Relaxed structures: In2AsSb

In In2AsSb, every As atom was replaced by N or P. Each began in the structure of In2AsSb, and the atoms and the lattice relaxed within its symmetry.

In2PSb (R3m), held on the lattice of In2AsSb, relaxed in PBEsol (VASP):
{"group": "R3m", "cell": {"a": 4.459, "c": 21.88}, "sites": [["In", "3a", 0, 0, 0.5073], ["In", "3a", 0, 0, 0.9932], ["P", "3a", 0, 0, 0.6252], ["Sb", "3a", 0, 0, 0.1243]]}
